Rb2KRhCl6 (P-3m1)

The starting structure is a calculated one, made by putting other elements into a structure from the Materials Project or the Crystallography Open Database and relaxing it with the learned potential PET-OMat.

How was it computed?
The geometry is from HSE06 (our DFT code, 420 eV cutoff) under symmetry constraints. Values from r2SCAN (our DFT code), r2SCAN+rVV10+SOC (our DFT code) and the machine-learned potential PET-OMat-S+D3(BJ) follow a separate relaxation.

Computing times, on virtual CPUs of a shared AMD EPYC server
Method | k-points | One run
HSE06 (our DFT code) | 4×4×3 | 40 s on 2 CPUs
HSE06 (VASP) | 2×2×2 | not given
r2SCAN (our DFT code) | 4×4×3 | 32 s on 1 CPU
r2SCAN+rVV10+SOC (our DFT code) | 4×4×3 | 34 s on 2 CPUs
mTASK (VASP) | 4×4×3 | not given
sX-LDA (VASP) | 2×2×2 | not given
PET-OMat-S+D3(BJ) | n/a | under 1 s on 1 CPU
One run is the wall time to compute the 10-atom cell from scratch, at fixed geometry with those k-points, plus any analysis of its bands, orbitals and charges, which differs between methods. Semilocal runs correct the energies, forces and stresses of HSE06 (VASP) for a coarse k-mesh, and a single run's time leaves them out.

What does the calculation predict?
Property | Method and value
Band gap (eV) | HSE06 gives 3.64, r2SCAN gives 2.18, r2SCAN+rVV10+SOC gives 2.06
Formation energy (eV/atom) | HSE06 gives −1.634, r2SCAN gives −1.725, r2SCAN+rVV10+SOC gives −1.767, PET-OMat-S+D3(BJ) gives −1.705
Volume per atom (Å³) | HSE06 gives 34.20, r2SCAN gives 33.00, r2SCAN+rVV10+SOC gives 31.43, PET-OMat-S+D3(BJ) gives 31.94
Bulk modulus (GPa) | PET-OMat-S+D3(BJ) gives 10
Shear modulus (GPa) | PET-OMat-S+D3(BJ) gives 7
Debye temperature from elasticity (K) | PET-OMat-S+D3(BJ) gives 161

In HSE06 the gap is direct; the valence edge is mainly Rh d and Cl p; the conduction edge is mainly Rh d and Cl p.

What is known of its stability?
At 0 K, PBEsol in our DFT code finds no imaginary vibration at the zone centre, though PET-OMat-S+D3(BJ) finds a vibration that is very soft or unstable.

Where are the atoms?
The crystal is trigonal, P-3m1 (No. 164), with a = 7.193 Å, c = 7.632 Å. Its sites are Cl 6i (0.1535, 0.3070, 0.320); K 1a (0, 0, 0); Rb 2d (2/3, 1/3, 0.362); Rh 1b (0, 0, 1/2).